Relaxed structures: YGaAl2N4

One point defect at a time was put into YGaAl2N4: N vacancy (next to 3 Al); N vacancy (next to 1 Al, 2 Ga and 1 Y). The perfect cell has 32 atoms. Its lattice was held, and the atoms relaxed.

YGaAl2N4 (Pm), relaxed in HSE06:
{"group": "Pm", "cell": {"a": 5.248, "b": 3.284, "c": 5.751, "beta": 90.68}, "sites": [["Al", "1a", 0.9973, 0, 0.991], ["Al", "1b", 0.992, 0.5, 0.5104], ["Ga", "1b", 0.5037, 0.5, 0.8323], ["N", "1a", 0.0689, 0, 0.3321], ["N", "1a", 0.6396, 0, 0.9694], ["N", "1b", 0.1223, 0.5, 0.8364], ["N", "1b", 0.6415, 0.5, 0.5313], ["Y", "1a", 0.5074, 0, 0.3304]]}

YGaAl2N4 (Pm), relaxed in r2SCAN+D3(BJ)-ATM:
{"group": "Pm", "cell": {"a": 5.257, "b": 3.275, "c": 5.734, "beta": 90.75}, "sites": [["Al", "1a", 0.9976, 0, 0.9913], ["Al", "1b", 0.992, 0.5, 0.5103], ["Ga", "1b", 0.503, 0.5, 0.8326], ["N", "1a", 0.0678, 0, 0.3322], ["N", "1a", 0.6411, 0, 0.9684], ["N", "1b", 0.1226, 0.5, 0.8367], ["N", "1b", 0.6426, 0.5, 0.5321], ["Y", "1a", 0.5061, 0, 0.3298]]}

A neutral N vacancy (next to 3 Al) in YGaAl2N4 (Pm), 32-atom cell, spin-polarized, relaxed in HSE06 (doubtful: the result may have an error that comes from the set-up or the analysis):
31
Lattice="-5.2139 0 -5.7186 5.2816 0 -5.7823 5.2477 -6.5686 -0.0319" pbc="T T T"
Y 2.704 -3.254 -9.606
Al 5.298 -4.767 -8.566
N 3.464 -4.906 -8.461
Al 0.05 -1.802 -8.534
N 3.412 -1.591 -8.465
Ga 7.927 -4.921 -6.762
N 0.689 -4.923 -6.732
Ga 2.703 -4.93 -6.724
N 5.932 -4.907 -6.696
N 0.684 -1.661 -6.665
Ga -2.545 -1.638 -6.692
Ga 2.68 -1.648 -6.73
N -1.862 -3.29 -5.906
N 3.386 -3.279 -5.938
N -1.874 0 -5.853
N 3.4 0 -5.937
Al 0.014 -3.285 -5.783
Al 5.262 -3.284 -5.815
Al 0.014 0 -5.779
N 5.614 -3.394 -3.886
Y 2.671 -3.315 -3.856
N 0.367 -3.174 -3.854
N 0.451 0 -3.851
Y -2.753 0 -3.809
Y 2.732 0 -3.847
Al 5.209 -4.98 -2.893
Al -0.039 -1.589 -2.861
N 3.379 -4.977 -2.714
N 3.43 -1.662 -2.711
N 0.655 -1.646 -0.981
Al -0.034 0 -0.228

A neutral N vacancy (next to 3 Al) in YGaAl2N4 (Pm), 32-atom cell, spin-polarized, relaxed in PBEsol (doubtful: the result may have an error that comes from the set-up or the analysis):
31
Lattice="-5.2157 0 -5.7109 5.2879 0 -5.7787 5.2518 -6.5637 -0.0339" pbc="T T T"
Y 2.708 -3.255 -9.601
Al 5.311 -4.78 -8.57
N 3.467 -4.905 -8.453
Al 0.059 -1.784 -8.536
N 3.416 -1.591 -8.458
Ga 7.93 -4.919 -6.754
N 0.692 -4.917 -6.723
Ga 2.699 -4.926 -6.713
N 5.939 -4.908 -6.695
N 0.687 -1.655 -6.661
Ga -2.553 -1.638 -6.679
Ga 2.678 -1.645 -6.72
N -1.86 -3.288 -5.901
N 3.392 -3.276 -5.935
N 3.405 0 -5.931
Al 0.021 -3.283 -5.781
Al 5.273 -3.28 -5.815
N -1.872 0 -5.847
Al 0.021 0 -5.777
N 5.624 -3.385 -3.888
Y 2.671 -3.309 -3.856
N 0.372 -3.179 -3.854
Y -2.746 0 -3.809
N 0.45 0 -3.849
Y 2.725 0 -3.846
Al 5.219 -4.973 -2.889
Al -0.032 -1.59 -2.855
N 3.38 -4.972 -2.713
N 3.43 -1.659 -2.708
N 0.655 -1.647 -0.978
Al -0.026 0 -0.197

A neutral N vacancy (next to 3 Al) in YGaAl2N4 (Pm), 32-atom cell, spin-polarized, relaxed in r2SCAN (doubtful: the result may have an error that comes from the set-up or the analysis):
31
Lattice="-5.2329 0 -5.7135 5.3041 0 -5.7802 5.2685 -6.5664 -0.0333" pbc="T T T"
Y 2.713 -3.253 -9.602
Al 5.323 -4.767 -8.564
N 3.488 -4.904 -8.453
Al 0.054 -1.799 -8.53
N 3.433 -1.589 -8.458
Ga 7.958 -4.92 -6.759
N 0.695 -4.92 -6.726
Ga 2.713 -4.929 -6.72
N 5.959 -4.907 -6.692
N 0.691 -1.66 -6.659
Ga -2.556 -1.637 -6.687
Ga 2.69 -1.647 -6.726
N -1.861 -3.288 -5.907
N 3.408 -3.278 -5.941
N -1.874 0 -5.852
N 3.421 0 -5.94
Al 0.016 -3.282 -5.779
Al 5.284 -3.284 -5.812
Al 0.016 0 -5.774
N 5.632 -3.394 -3.886
Y 2.677 -3.313 -3.855
N 0.364 -3.172 -3.853
Y -2.776 0 -3.808
N 0.449 0 -3.848
Y 2.738 0 -3.846
Al 5.228 -4.978 -2.893
Al -0.041 -1.588 -2.86
N 3.397 -4.977 -2.711
N 3.452 -1.662 -2.706
N 0.659 -1.647 -0.98
Al -0.033 0 -0.219

A neutral N vacancy (next to 1 Al, 2 Ga and 1 Y) in YGaAl2N4 (Pm), 32-atom cell, spin-polarized, relaxed in HSE06:
31
Lattice="-5.2139 0 -5.7186 5.2816 0 -5.7823 5.2477 -6.5686 -0.0319" pbc="T T T"
Y 2.731 -3.297 -9.611
N 0.43 0 -9.6
Al 5.264 -4.933 -8.599
Al 0.016 -1.636 -8.567
N 3.387 -1.593 -8.508
N 3.421 -4.94 -8.389
Ga 7.929 -4.971 -6.789
Ga 2.681 -1.598 -6.757
N 0.672 -4.934 -6.717
N 5.915 -4.933 -6.735
N 0.667 -1.635 -6.703
Ga 2.731 -4.909 -6.619
Ga -2.517 -1.659 -6.587
N -1.854 -3.39 -5.912
N 3.394 -3.178 -5.943
N 3.372 0 -5.914
Al 0.014 -3.308 -5.806
Al 5.262 -3.26 -5.837
Al 0.087 0 -5.82
Y -2.547 0 -3.987
Y 2.697 -3.272 -3.861
N 5.627 -3.284 -3.876
N 0.349 0 -3.898
N 0.379 -3.285 -3.844
Y 2.684 0 -3.815
Al 5.2 -4.922 -2.861
N 3.353 -4.975 -2.758
Al -0.048 -1.646 -2.83
N 3.387 -1.628 -2.639
N 0.639 -1.635 -0.966
Al -0.027 0 -0.064

A neutral N vacancy (next to 1 Al, 2 Ga and 1 Y) in YGaAl2N4 (Pm), 32-atom cell, spin-polarized, relaxed in PBEsol:
31
Lattice="-5.2157 0 -5.7109 5.2879 0 -5.7787 5.2518 -6.5637 -0.0339" pbc="T T T"
Y 2.733 -3.297 -9.603
N 0.446 0 -9.593
Al 5.279 -4.93 -8.6
Al 0.027 -1.634 -8.566
N 3.389 -1.589 -8.5
N 3.427 -4.941 -8.382
Ga 7.928 -4.968 -6.78
N 0.679 -4.932 -6.709
N 5.92 -4.928 -6.732
N 0.669 -1.636 -6.699
Ga 2.676 -1.596 -6.746
Ga 2.74 -4.919 -6.605
Ga -2.512 -1.645 -6.571
N -1.852 -3.385 -5.904
N 3.4 -3.179 -5.938
N 3.38 0 -5.907
Al 0.023 -3.304 -5.8
Al 5.275 -3.26 -5.833
Al 0.068 0 -5.819
Y -2.546 0 -3.989
Y 2.697 -3.267 -3.858
N 5.635 -3.283 -3.876
N 0.343 0 -3.895
N 0.384 -3.281 -3.842
Y 2.672 0 -3.817
Al 5.21 -4.919 -2.862
N 3.353 -4.974 -2.755
Al -0.042 -1.644 -2.828
N 3.391 -1.623 -2.637
N 0.643 -1.632 -0.964
Al -0.021 0 -0.062

A neutral N vacancy (next to 1 Al, 2 Ga and 1 Y) in YGaAl2N4 (Pm), 32-atom cell, spin-polarized, relaxed in r2SCAN:
31
Lattice="-5.2329 0 -5.7135 5.3041 0 -5.7802 5.2685 -6.5664 -0.0333" pbc="T T T"
Y 2.738 -3.298 -9.606
N 0.43 0 -9.594
Al 5.286 -4.93 -8.596
Al 0.018 -1.636 -8.563
N 3.407 -1.591 -8.503
N 3.444 -4.938 -8.377
Ga 7.96 -4.969 -6.788
Ga 2.691 -1.598 -6.754
N 0.674 -4.932 -6.714
N 5.943 -4.93 -6.732
N 0.674 -1.636 -6.699
Ga 2.746 -4.915 -6.608
Ga -2.523 -1.651 -6.574
N -1.852 -3.39 -5.912
N 3.416 -3.176 -5.945
N 3.392 0 -5.916
Al 0.017 -3.309 -5.801
Al 5.285 -3.257 -5.835
Al 0.096 0 -5.816
Y -2.564 0 -3.995
Y 2.702 -3.268 -3.859
N 5.645 -3.283 -3.875
N 0.348 0 -3.896
N 0.377 -3.284 -3.842
Y 2.692 0 -3.812
Al 5.219 -4.921 -2.862
N 3.371 -4.976 -2.757
Al -0.049 -1.645 -2.829
N 3.408 -1.628 -2.631
N 0.639 -1.634 -0.967
Al -0.029 0 -0.065

A neutral N vacancy (next to 1 Al, 2 Ga and 1 Y) in YGaAl2N4 (Pm), 32-atom cell, spin-polarized, relaxed in r2SCAN+D3(BJ)-ATM:
31
Lattice="-5.2197 0 -5.6993 5.2941 0 -5.7688 5.2569 -6.5499 -0.0348" pbc="T T T"
Y 2.735 -3.291 -9.586
N 0.434 0 -9.573
Al 5.279 -4.918 -8.58
Al 0.022 -1.631 -8.545
N 3.401 -1.587 -8.484
N 3.439 -4.928 -8.36
Ga 7.941 -4.956 -6.774
N 0.678 -4.921 -6.698
N 5.93 -4.918 -6.718
N 0.674 -1.632 -6.683
Ga 2.685 -1.594 -6.739
Ga 2.744 -4.907 -6.593
Ga -2.513 -1.643 -6.558
N -1.846 -3.381 -5.899
N 3.411 -3.169 -5.934
N 3.388 0 -5.904
Al 0.02 -3.3 -5.788
Al 5.277 -3.25 -5.823
Al 0.088 0 -5.804
Y -2.555 0 -3.988
Y 2.697 -3.259 -3.852
N 5.633 -3.274 -3.868
N 0.343 0 -3.887
N 0.377 -3.276 -3.833
Y 2.682 0 -3.807
Al 5.21 -4.909 -2.856
N 3.364 -4.963 -2.75
Al -0.047 -1.641 -2.822
N 3.402 -1.622 -2.626
N 0.641 -1.629 -0.964
Al -0.027 0 -0.064
